Relaxed structures: SrTiSi2O7

In SrTiSi2O7, one Ti atom in 4 was replaced by Fe, Mo or In. All runs used one cell of 44 atoms, in which the atoms and the lattice relaxed.

SrTiSi2O7 (Cmcm), relaxed in HSE06:
{"group": "Cmcm", "cell": {"a": 5.354, "b": 14.563, "c": 7.08}, "sites": [["O", "4a", 0, 0, 0], ["O", "4c", 0, 0.1382, 0.75], ["O", "4c", 0, 0.4956, 0.25], ["O", "16h", 0.2498, 0.1531, 0.0618], ["Si", "8f", 0, 0.1084, 0.525], ["Sr", "4c", 0, 0.3013, 0.25], ["Ti", "4c", 0, 0.3914, 0.75]]}

SrTiSi2O7 (Cmcm), relaxed in PBEsol:
{"group": "Cmcm", "cell": {"a": 5.348, "b": 14.426, "c": 7.079}, "sites": [["O", "4a", 0, 0, 0], ["O", "4c", 0, 0.141, 0.25], ["O", "4c", 0, 0.4936, 0.75], ["O", "16h", 0.2485, 0.345, 0.0626], ["Si", "8f", 0, 0.1098, 0.0245], ["Sr", "4c", 0, 0.3021, 0.75], ["Ti", "4c", 0, 0.3908, 0.25]]}

Fe substituting for Ti in SrTiSi2O7 (Cmcm), 1 in 4, spin-polarized, relaxed in HSE06:
44
Lattice="2.6826 -7.3176 0 5.3475 -0.0066 7.0738 -5.3475 0.0066 7.0738" pbc="T T T"
O 2.685 -5.336 1.766
O 1.341 -2.26 3.112
O -1.336 -2.231 3.093
Si 2.697 -5.756 3.36
O 0.037 -0.015 3.561
Si 0.005 -1.598 3.717
O 1.355 -5.109 3.976
O 4.013 -5.052 3.967
O 5.364 -7.207 5.305
Ti 0.006 -5.753 5.305
Fe 5.367 -5.601 5.305
Sr 2.678 -3.081 5.305
Sr -2.684 -2.902 5.305
O -0.005 -2.042 5.305
O -2.68 -0.082 5.305
O -1.319 -5.09 6.639
O 1.355 -5.109 6.635
O 4.013 -5.052 6.644
O 6.704 -5.033 6.645
Si 0.005 -1.598 6.894
Si 5.335 -1.582 6.89
O 0.037 -0.015 7.05
Si -2.672 -5.726 7.237
Si 2.697 -5.756 7.251
O 1.341 -2.26 7.499
O -4.024 -2.204 7.52
O -1.336 -2.231 7.518
O 3.996 -2.234 7.497
O 5.357 -7.259 8.832
O 2.685 -5.336 8.845
Sr 0.012 -4.42 8.844
Sr 5.359 -4.427 8.841
Ti -2.677 -1.581 8.847
Ti 2.671 -1.587 8.837
O 0.009 -7.252 8.852
O -1.352 -2.227 10.188
O 1.324 -2.211 10.164
Si 2.675 -5.733 10.447
O 2.645 -7.309 10.66
Si -0.013 -1.576 10.795
O 4.029 -5.097 11.045
O 1.356 -5.026 11.04
O -0.002 -2.039 12.379
O 2.645 -7.309 14.098

Fe substituting for Ti in SrTiSi2O7 (Cmcm), 1 in 4, spin-polarized, relaxed in PBEsol:
44
Lattice="2.6801 -7.2459 0 5.3422 -0.0066 7.0757 -5.3422 0.0066 7.0757" pbc="T T T"
O 2.683 -5.257 1.765
O 1.349 -2.269 3.096
O -1.345 -2.235 3.096
Si 2.695 -5.683 3.366
O 0.047 -0.018 3.576
Si 0.01 -1.608 3.716
O 1.344 -5.036 3.981
O 4.017 -4.97 3.971
O 5.361 -7.135 5.307
Ti 0.007 -5.69 5.307
Fe 5.361 -5.519 5.307
Sr 2.674 -3.029 5.307
Sr -2.682 -2.863 5.307
O 0.012 -2.075 5.307
O -2.679 -0.111 5.307
O -1.306 -5.014 6.636
O 1.344 -5.036 6.632
O 4.017 -4.97 6.643
O 6.69 -4.947 6.642
Si 0.01 -1.608 6.898
Si 5.324 -1.589 6.892
O 0.047 -0.018 7.038
Si -2.669 -5.651 7.232
Si 2.695 -5.683 7.248
O 1.349 -2.269 7.517
O -4.011 -2.203 7.52
O -1.345 -2.235 7.518
O 3.982 -2.238 7.514
O 0.009 -7.15 8.839
O 2.683 -5.257 8.848
Sr 0.012 -4.393 8.844
Sr 5.354 -4.399 8.845
Ti -2.674 -1.572 8.84
Ti 2.668 -1.579 8.849
O 5.351 -7.157 8.851
O -1.36 -2.232 10.175
O 1.331 -2.21 10.169
Si 2.673 -5.658 10.457
O 2.632 -7.237 10.686
Si -0.018 -1.582 10.797
O 1.348 -4.94 11.047
O 4.036 -5.021 11.053
O -0.018 -2.074 12.383
O 2.632 -7.237 14.079

Fe substituting for Ti in SrTiSi2O7 (Cmcm), 1 in 4, spin-polarized, relaxed in r2SCAN:
44
Lattice="2.6745 -7.2564 0 5.3452 -0.0014 7.0776 -5.3452 0.0014 7.0776" pbc="T T T"
O 2.677 -5.272 1.767
O -1.336 -2.23 3.094
O 1.344 -2.25 3.108
Si 2.687 -5.694 3.362
O 0.032 -0.014 3.563
Si 0.005 -1.596 3.719
O 1.344 -5.05 3.979
O 4.008 -5 3.972
O 5.357 -7.18 5.308
Ti 0.001 -5.704 5.308
Fe 5.356 -5.562 5.308
Sr 2.675 -3.012 5.308
Sr -2.681 -2.891 5.308
O 0.002 -2.044 5.308
O -2.674 -0.112 5.308
O -1.326 -5.035 6.639
O 1.344 -5.05 6.638
O 4.008 -5 6.644
O 6.69 -4.979 6.644
Si 0.005 -1.596 6.897
Si 5.334 -1.579 6.893
O 0.032 -0.014 7.053
Si -2.678 -5.673 7.242
Si 2.687 -5.694 7.255
O -4.019 -2.208 7.524
O -1.336 -2.23 7.523
O 1.344 -2.25 7.508
O 3.995 -2.227 7.508
O -0.001 -7.163 8.849
O 5.344 -7.164 8.845
O 2.677 -5.272 8.85
Sr 0.004 -4.384 8.849
Sr 5.349 -4.386 8.845
Ti -2.676 -1.571 8.848
Ti 2.67 -1.572 8.846
O -1.35 -2.225 10.186
O 1.327 -2.209 10.17
Si 2.668 -5.674 10.452
O 2.64 -7.25 10.666
Si -0.012 -1.577 10.801
O 1.344 -4.978 11.05
O 4.019 -5.037 11.055
O -0.006 -2.044 12.386
O 2.64 -7.25 14.105

Mo substituting for Ti in SrTiSi2O7 (Cmcm), 1 in 4, relaxed in HSE06:
44
Lattice="2.6857 -7.3021 0 5.3628 -0.0032 7.0813 -5.3628 0.0032 7.0813" pbc="T T T"
O 2.687 -5.306 1.769
O -1.342 -2.211 3.102
O 1.338 -2.241 3.103
Si 2.688 -5.723 3.363
O 2.72 -7.3 3.572
Si 0.004 -1.585 3.722
O 1.346 -5.079 3.976
O 4.019 -5.037 3.957
Mo 5.374 -5.864 5.311
Ti 0.002 -5.718 5.311
Sr 2.692 -3.004 5.311
Sr -2.695 -2.882 5.311
O -0.003 -2.03 5.311
O 2.685 -0.234 5.311
O -2.688 -0.062 5.311
O -1.326 -5.063 6.649
O 1.346 -5.079 6.646
O 4.019 -5.037 6.665
O 6.718 -5.016 6.664
Si 0.004 -1.585 6.9
Si 5.355 -1.567 6.897
O 2.72 -7.3 7.05
Si -2.676 -5.699 7.249
Si 2.688 -5.723 7.259
O -4.027 -2.188 7.52
O -1.342 -2.211 7.52
O 1.338 -2.241 7.519
O 4.022 -2.222 7.518
O 5.367 -7.231 8.829
Sr 5.369 -4.4 8.841
Ti 2.68 -1.575 8.847
O 0.005 -7.228 8.875
O 2.687 -5.306 8.853
Sr 0.006 -4.397 8.862
Ti -2.683 -1.572 8.856
O -1.341 -2.219 10.185
O 1.336 -2.191 10.183
Si 2.687 -5.702 10.454
O 2.647 -7.279 10.673
Si -0.008 -1.564 10.806
O 1.355 -5.013 11.039
O 4.037 -5.067 11.054
O 0 -2.021 12.392
O 2.647 -7.279 14.112

Mo substituting for Ti in SrTiSi2O7 (Cmcm), 1 in 4, relaxed in PBEsol:
44
Lattice="2.6833 -7.2353 0 5.3564 -0.0037 7.0747 -5.3564 0.0037 7.0747" pbc="T T T"
O 2.685 -5.217 1.766
O -1.349 -2.215 3.093
O 1.347 -2.249 3.096
Si 2.688 -5.65 3.363
O 2.726 -7.233 3.571
Si 0.006 -1.59 3.714
O 1.34 -5.005 3.977
O 4.033 -4.968 3.96
Mo 5.369 -5.795 5.306
Ti 0.003 -5.666 5.306
Sr 2.68 -2.972 5.306
Sr -2.686 -2.826 5.306
O -0.001 -2.052 5.306
O 2.681 -0.247 5.306
O -2.685 -0.102 5.306
O -1.315 -4.989 6.638
O 1.34 -5.005 6.635
O 4.033 -4.968 6.652
O 6.692 -4.946 6.651
Si 0.006 -1.59 6.898
Si 5.346 -1.575 6.894
O 2.726 -7.233 7.041
Si 2.688 -5.65 7.249
Si -2.674 -5.626 7.235
O -4.015 -2.192 7.52
O -1.349 -2.215 7.519
O 1.347 -2.249 7.516
O 4.005 -2.23 7.515
O 5.362 -7.135 8.82
O 2.685 -5.217 8.846
Sr 0.007 -4.372 8.842
Sr 5.363 -4.376 8.845
Ti -2.68 -1.564 8.848
Ti 2.677 -1.568 8.839
O 0.006 -7.132 8.867
O -1.352 -2.227 10.172
O 1.342 -2.195 10.166
Si 2.683 -5.629 10.452
O 2.636 -7.212 10.67
Si -0.01 -1.571 10.793
O 4.041 -4.993 11.049
O 1.336 -4.942 11.036
O -0.003 -2.048 12.381
O 2.636 -7.212 14.092

Mo substituting for Ti in SrTiSi2O7 (Cmcm), 1 in 4, relaxed in r2SCAN:
44
Lattice="2.6824 -7.2538 0 5.3585 -0.0024 7.0821 -5.3585 0.0024 7.0821" pbc="T T T"
O 2.683 -5.255 1.768
O -1.341 -2.208 3.099
O 1.34 -2.24 3.102
Si 2.686 -5.675 3.362
O 2.723 -7.253 3.575
Si 0.006 -1.585 3.723
O 1.344 -5.036 3.978
O 4.019 -4.992 3.96
Mo 5.369 -5.837 5.312
Ti 0.001 -5.684 5.312
Sr 2.688 -2.988 5.312
Sr -2.691 -2.863 5.312
O -0.002 -2.035 5.312
O 2.682 -0.27 5.312
O -2.687 -0.096 5.312
O -1.325 -5.016 6.647
O 1.344 -5.036 6.645
O 4.019 -4.992 6.663
O 6.707 -4.965 6.661
Si 0.006 -1.585 6.9
Si 5.349 -1.565 6.897
O 2.723 -7.253 7.049
Si -2.677 -5.649 7.249
Si 2.686 -5.675 7.261
O -4.023 -2.181 7.525
O -1.341 -2.208 7.524
O 1.34 -2.24 7.521
O 4.016 -2.218 7.521
O 5.362 -7.151 8.827
Sr 5.363 -4.367 8.846
Ti 2.678 -1.563 8.848
O 0.004 -7.149 8.879
O 2.683 -5.255 8.855
Sr 0.005 -4.365 8.859
Ti -2.68 -1.56 8.857
O -1.342 -2.216 10.185
O 1.335 -2.183 10.18
Si 2.682 -5.652 10.457
O 2.637 -7.229 10.681
Si -0.009 -1.563 10.809
O 1.349 -4.962 11.044
O 4.033 -5.019 11.058
O -0.002 -2.026 12.394
O 2.637 -7.229 14.106

In substituting for Ti in SrTiSi2O7 (Cmcm), 1 in 4, spin-polarized, relaxed in PBEsol:
44
Lattice="2.688 -7.2666 0 5.3654 -0.0039 7.0978 -5.3654 0.0039 7.0978" pbc="T T T"
O 2.693 -5.313 1.77
O 1.342 -2.279 3.116
O -1.355 -2.202 3.079
Si 2.693 -5.708 3.37
O 0.074 -0.017 3.641
Si 0.002 -1.614 3.742
O 4.007 -4.961 3.939
O 1.338 -5.068 3.983
Ti 0.01 -5.698 5.323
In 5.407 -5.744 5.323
Sr 2.698 -3.056 5.323
Sr -2.715 -2.83 5.323
O -0.062 -2.113 5.323
O 2.692 -0.546 5.323
O -2.695 -0.099 5.323
O 1.338 -5.068 6.664
O -1.29 -5.023 6.669
O 4.007 -4.961 6.707
O 6.763 -4.868 6.7
Si 0.002 -1.614 6.905
Si 5.343 -1.549 6.892
O 0.074 -0.017 7.006
Si 2.693 -5.708 7.276
Si -2.665 -5.641 7.252
O 1.342 -2.279 7.531
O 4.01 -2.213 7.525
O -1.355 -2.202 7.568
O -4.035 -2.112 7.568
O 5.373 -7.154 8.778
Ti 2.676 -1.558 8.843
O 2.693 -5.313 8.877
Sr 0.01 -4.359 8.872
Sr 5.375 -4.363 8.872
Ti -2.689 -1.554 8.902
O 0.008 -7.15 8.966
O -1.355 -2.209 10.219
O 1.33 -2.116 10.176
Si 2.7 -5.645 10.492
O 2.58 -7.211 10.811
Si -0.022 -1.545 10.852
O 1.397 -4.864 11.044
O 4.075 -5.027 11.075
O 0.047 -2.082 12.421
O 2.58 -7.211 14.031
